Trigonal LuSc3O6 from first principles

This crystal was modelled from YSc3O6 (R-3; itself made from Sc2O3 by substitution) by replacing Y by Lu.

Method
Our DFT code relaxed the cell in r2SCAN, with our DFT code's soft PAW datasets, plane waves to 500 eV, Gaussian smearing of 0.02 eV. That geometry also served for the hybrid HSE06 (our DFT code).

Computing times, on virtual CPUs of a shared AMD EPYC server
Method | k-points | One run
r2SCAN (our DFT code) | 6×6×6 | 35 s on 1 CPU
mBJ (VASP) | 6×6×6 | not given
HLE17 (VASP) | 6×6×6 | not given
HSE06 (our DFT code) | 3×3×3 | 26 s on 1 CPU
PBEsol0+SOC (our DFT code) | 3×3×3 | 2 min on 2 CPUs
HSE06+BSE (VASP) | 5×5×5 | not given
One run is the wall time to compute the 10-atom cell from scratch, at fixed geometry with those k-points, plus any analysis of its bands, orbitals and charges, which differs between methods. The time of a method with +BSE in its name includes its semilocal bands and screening, but not the run whose gap it borrows.

For the thermal conductivity, force constants were fitted to randomly displaced supercells, with k-meshes of their own, for the phonons' Boltzmann equation with three-phonon, four-phonon and isotope scattering. The crystal is perfect, ordered and at its 0 K volume, and conduction and scattering by electrons are left out. With r2SCAN or PBEsol, half of about 90 measured crystals came within a fifth and nine in ten within a factor of 2, not counting the softest and most anharmonic, for which no value is given. Heat that tunnels between modes is added, by Wigner's formula. A random alloy can conduct several times less than an ordered one, and tens of times less if its masses differ widely. A learned potential lacks long-range dipole forces, and is typically 10 to 25% from DFT.

Properties
Property | Method and value
Band gap (eV) | r2SCAN gives 4.51, HSE06 gives 5.92
Formation energy (eV/atom) | r2SCAN gives −3.760
Volume per atom (Å³) | r2SCAN gives 12.88
Mean lattice thermal conductivity at 300 K (W/(m K)) | r2SCAN gives 8.59

In r2SCAN the gap is direct; the valence edge is mainly O p; the conduction edge is mainly Sc d.

Stability
At 0 K, r2SCAN finds no imaginary vibration at the zone centre.

Structure
The crystal is trigonal (R-3). Its primitive cell in extended XYZ format, in Å:
10
Lattice="2.7457 1.5852 4.9305 -2.7457 1.5852 4.9305 0 -3.1705 4.9305" pbc="T T T"
O 0.797 -1.408 6.013
O 1.617 -0.014 8.779
O -0.821 -1.394 8.779
O 0.821 1.394 6.013
O -1.617 0.014 6.013
O -0.797 1.408 8.779
Sc 0 0 10.34
Sc 0 0 7.396
Sc 0 0 4.452
Lu 0 0 0